Relaxed structures: PbMnBr4

Sheets with different numbers of (100) layers were taken from layered PbMnBr4, stacked as in the bulk. Indices refer to the conventional cell of the ordered crystal (P2/m). Each sheet stands free in vacuum, and its atoms and in-plane lattice relaxed.

PbMnBr4 (P2/m), spin-polarized, relaxed in rVV10 (our DFT code):
{"group": "P2/m", "cell": {"a": 6.16, "b": 4.078, "c": 7.419, "beta": 92.15}, "sites": [["Br", "2m", 0.2446, 0, 0.3644], ["Br", "2n", 0.2719, 0.5, 0.8006], ["Mn", "1f", 0, 0.5, 0.5], ["Pb", "1a", 0, 0, 0]]}

PbMnBr4 (P2/m), spin-polarized, relaxed in r2SCAN+D3(BJ) (our DFT code):
{"group": "P2/m", "cell": {"a": 6.265, "b": 4.041, "c": 7.347, "beta": 92.1}, "sites": [["Br", "2m", 0.2384, 0, 0.3635], ["Br", "2n", 0.2621, 0.5, 0.8009], ["Mn", "1f", 0, 0.5, 0.5], ["Pb", "1a", 0, 0, 0]]}

PbMnBr4 (P2/m), spin-polarized, relaxed in r2SCAN+rVV10 (our DFT code):
{"group": "P2/m", "cell": {"a": 6.238, "b": 4.029, "c": 7.337, "beta": 92.13}, "sites": [["Br", "2m", 0.2397, 0, 0.3635], ["Br", "2n", 0.264, 0.5, 0.801], ["Mn", "1f", 0, 0.5, 0.5], ["Pb", "1a", 0, 0, 0]]}

A sheet of PbMnBr4 (P2/m), 1 layer, spin-polarized, relaxed in HSE06+D3 (VASP):
6
Lattice="4.095 0 0 0 7.3563 0 0 0 16.3469" pbc="T T F"
Br 2.047 1.513 6.555
Br 0 4.734 6.664
Pb 0 0 8.173
Mn 2.047 3.678 8.173
Br 0 2.622 9.683
Br 2.047 5.843 9.792

A sheet of PbMnBr4 (P2/m), 1 layer, spin-polarized, relaxed in rVV10 (our DFT code):
6
Lattice="4.0843 0 0 0 7.3823 0 0 0 16.3469" pbc="T T F"
Br 2.042 1.546 6.514
Br 0 4.741 6.637
Pb 0 0 8.173
Mn 2.042 3.691 8.173
Br 0 2.641 9.71
Br 2.042 5.836 9.833

A sheet of PbMnBr4 (P2/m), 1 layer, spin-polarized, relaxed in r2SCAN+D3(BJ) (our DFT code):
6
Lattice="4.0528 0 0 0 7.3325 0 0 0 16.3469" pbc="T T F"
Br 2.026 1.525 6.542
Br 0 4.717 6.66
Pb 0 0 8.173
Mn 2.026 3.666 8.173
Br 0 2.616 9.687
Br 2.026 5.807 9.805

A sheet of PbMnBr4 (P2/m), 1 layer, spin-polarized, relaxed in r2SCAN+rVV10 (our DFT code):
6
Lattice="4.0389 0 0 0 7.3184 0 0 0 16.3469" pbc="T T F"
Br 2.019 1.524 6.54
Br 0 4.708 6.66
Pb 0 0 8.173
Mn 2.019 3.659 8.173
Br 0 2.61 9.687
Br 2.019 5.794 9.807

A sheet of PbMnBr4 (P2/m), 2 layers, spin-polarized, relaxed in HSE06+D3 (VASP):
12
Lattice="4.095 0 0 0 7.3649 0 0 0 22.5019" pbc="T T F"
Br 2.048 1.508 6.451
Br 0 4.742 6.56
Pb 0 0.001 8.07
Mn 2.048 3.683 8.064
Br 0 2.624 9.554
Br 2.048 5.85 9.687
Br 2.048 1.285 12.815
Br 0 4.511 12.948
Mn 2.048 3.453 14.438
Pb 0 7.134 14.431
Br 0 2.393 15.942
Br 2.048 5.627 16.051

A sheet of PbMnBr4 (P2/m), 2 layers, spin-polarized, relaxed in rVV10 (our DFT code):
12
Lattice="4.0796 0 0 0 7.3949 0 0 0 22.5019" pbc="T T F"
Br 2.04 1.541 6.492
Br 0 4.751 6.616
Mn 2.04 3.697 8.146
Pb 0 7.393 8.158
Br 0 2.641 9.664
Br 2.04 5.85 9.829
Br 2.04 1.315 12.673
Br 0 4.523 12.838
Pb 0 7.166 14.344
Mn 2.04 3.467 14.356
Br 0 2.414 15.886
Br 2.04 5.623 16.01

A sheet of PbMnBr4 (P2/m), 2 layers, spin-polarized, relaxed in r2SCAN+D3(BJ) (our DFT code):
12
Lattice="4.0468 0 0 0 7.3388 0 0 0 22.5019" pbc="T T F"
Br 2.023 1.52 6.484
Br 0 4.724 6.602
Pb 0 0 8.121
Mn 2.023 3.67 8.111
Br 0 2.617 9.609
Br 2.023 5.812 9.757
Br 2.023 1.298 12.745
Br 0 4.494 12.893
Mn 2.023 3.44 14.391
Pb 0 7.11 14.381
Br 0 2.386 15.9
Br 2.023 5.59 16.018

A sheet of PbMnBr4 (P2/m), 2 layers, spin-polarized, relaxed in r2SCAN+rVV10 (our DFT code):
12
Lattice="4.0331 0 0 0 7.3257 0 0 0 22.5019" pbc="T T F"
Br 2.017 1.52 6.485
Br 0 4.716 6.606
Pb 0 0.001 8.126
Mn 2.017 3.664 8.114
Br 0 2.612 9.616
Br 2.017 5.801 9.767
Br 2.017 1.297 12.735
Br 0 4.486 12.886
Mn 2.017 3.433 14.387
Pb 0 7.096 14.376
Br 0 2.381 15.896
Br 2.017 5.577 16.016

A sheet of PbMnBr4 (P2/m), 3 layers, spin-polarized, relaxed in HSE06+D3 (VASP):
18
Lattice="4.0943 0 0 0 7.3713 0 0 0 28.6568" pbc="T T F"
Br 2.047 1.512 6.34
Br 0 4.747 6.45
Pb 0 0.001 7.958
Mn 2.047 3.686 7.956
Br 0 2.625 9.444
Br 2.047 5.856 9.576
Br 2.047 1.28 12.71
Br 0 4.518 12.842
Mn 2.047 3.456 14.328
Pb 0 7.142 14.328
Br 0 2.394 15.815
Br 2.047 5.632 15.947
Br 2.047 1.056 19.081
Br 0 4.286 19.213
Mn 2.047 3.226 20.701
Pb 0 6.911 20.699
Br 0 2.165 22.207
Br 2.047 5.4 22.317

A sheet of PbMnBr4 (P2/m), 3 layers, spin-polarized, relaxed in rVV10 (our DFT code):
18
Lattice="4.0771 0 0 0 7.3994 0 0 0 28.6568" pbc="T T F"
Br 2.039 1.541 6.481
Br 0 4.754 6.605
Mn 2.039 3.699 8.133
Pb 0 7.397 8.148
Br 0 2.641 9.651
Br 2.039 5.851 9.817
Br 2.039 1.306 12.651
Br 0 4.527 12.818
Mn 2.039 3.469 14.328
Pb 0 7.169 14.328
Br 0 2.411 15.839
Br 2.039 5.632 16.006
Br 2.039 1.087 18.84
Br 0 4.297 19.006
Mn 2.039 3.239 20.524
Pb 0 6.941 20.509
Br 0 2.184 22.052
Br 2.039 5.397 22.176

A sheet of PbMnBr4 (P2/m), 3 layers, spin-polarized, relaxed in r2SCAN+D3(BJ) (our DFT code):
18
Lattice="4.0445 0 0 0 7.3406 0 0 0 28.6568" pbc="T T F"
Br 2.022 1.52 6.423
Br 0 4.725 6.541
Pb 0 0 8.061
Mn 2.022 3.67 8.05
Br 0 2.616 9.549
Br 2.022 5.812 9.697
Br 2.022 1.292 12.687
Br 0 4.497 12.835
Mn 2.022 3.442 14.328
Pb 0 7.112 14.328
Br 0 2.386 15.822
Br 2.022 5.591 15.97
Br 2.022 1.071 18.96
Br 0 4.267 19.108
Mn 2.022 3.213 20.606
Pb 0 6.883 20.596
Br 0 2.158 22.116
Br 2.022 5.363 22.234

A sheet of PbMnBr4 (P2/m), 3 layers, spin-polarized, relaxed in r2SCAN+rVV10 (our DFT code):
18
Lattice="4.0294 0 0 0 7.3238 0 0 0 28.6568" pbc="T T F"
Br 2.015 1.519 6.427
Br 0 4.715 6.547
Pb 0 0 8.07
Mn 2.015 3.662 8.056
Br 0 2.61 9.56
Br 2.015 5.797 9.712
Br 2.015 1.29 12.679
Br 0 4.487 12.83
Mn 2.015 3.434 14.328
Pb 0 7.095 14.328
Br 0 2.38 15.826
Br 2.015 5.577 15.978
Br 2.015 1.07 18.945
Br 0 4.257 19.097
Mn 2.015 3.205 20.601
Pb 0 6.867 20.587
Br 0 2.153 22.11
Br 2.015 5.349 22.23
